Relaxed structures: SrPtSi

In SrPtSi, one Sr atom in 8 was replaced by K, Ba or La. All runs used one cell of 24 atoms, in which the atoms and the lattice relaxed.

SrPtSi (P213), relaxed in PBEsol (VASP):
{"group": "P2_13", "cell": {"a": 6.472}, "sites": [["Pt", "4a", 0.0874, 0.4126, 0.5874], ["Si", "4a", 0.1598, 0.6598, 0.8402], ["Sr", "4a", 0.1311, 0.8689, 0.3689]]}

K substituting for Sr in SrPtSi (P213), 1 in 8, relaxed in PBEsol (VASP):
{"group": "R3", "cell": {"a": 9.174, "c": 22.432}, "sites": [["K", "3a", 0, 0, 0.9342], ["Pt", "3a", 0, 0, 0.2945], ["Pt", "3a", 0, 0, 0.7924], ["Pt", "9b", 0.0424, 0.772, 0.5677], ["Pt", "9b", 0.0513, 0.7758, 0.0693], ["Si", "3a", 0, 0, 0.0804], ["Si", "3a", 0, 0, 0.5795], ["Si", "9b", 0.1037, 0.7073, 0.9744], ["Si", "9b", 0.1075, 0.7136, 0.4731], ["Sr", "3a", 0, 0, 0.4339], ["Sr", "9b", 0.0045, 0.2544, 0.1892], ["Sr", "9b", 0.0159, 0.2586, 0.6879]]}

Ba substituting for Sr in SrPtSi (P213), 1 in 8, relaxed in PBEsol (VASP):
{"group": "R3", "cell": {"a": 9.19, "c": 22.475}, "sites": [["Ba", "3a", 0, 0, 0.9342], ["Pt", "3a", 0, 0, 0.2942], ["Pt", "3a", 0, 0, 0.7924], ["Pt", "9b", 0.046, 0.7739, 0.5683], ["Pt", "9b", 0.0498, 0.7748, 0.0689], ["Si", "3a", 0, 0, 0.0806], ["Si", "3a", 0, 0, 0.5797], ["Si", "9b", 0.1056, 0.7096, 0.974], ["Si", "9b", 0.1061, 0.7123, 0.4733], ["Sr", "3a", 0, 0, 0.4343], ["Sr", "9b", 0.0088, 0.2538, 0.1884], ["Sr", "9b", 0.0095, 0.2547, 0.6886]]}

La substituting for Sr in SrPtSi (P213), 1 in 8, relaxed in PBEsol (VASP):
{"group": "R3", "cell": {"a": 9.128, "c": 22.4}, "sites": [["La", "3a", 0, 0, 0.9352], ["Pt", "3a", 0, 0, 0.2928], ["Pt", "3a", 0, 0, 0.7956], ["Pt", "9b", 0.0492, 0.7742, 0.0683], ["Pt", "9b", 0.0543, 0.6102, 0.2364], ["Si", "3a", 0, 0, 0.0784], ["Si", "3a", 0, 0, 0.5806], ["Si", "9b", 0.1057, 0.7129, 0.4736], ["Si", "9b", 0.1093, 0.7188, 0.9725], ["Sr", "3a", 0, 0, 0.4351], ["Sr", "9b", 0.0021, 0.2508, 0.6888], ["Sr", "9b", 0.01, 0.2534, 0.1878]]}
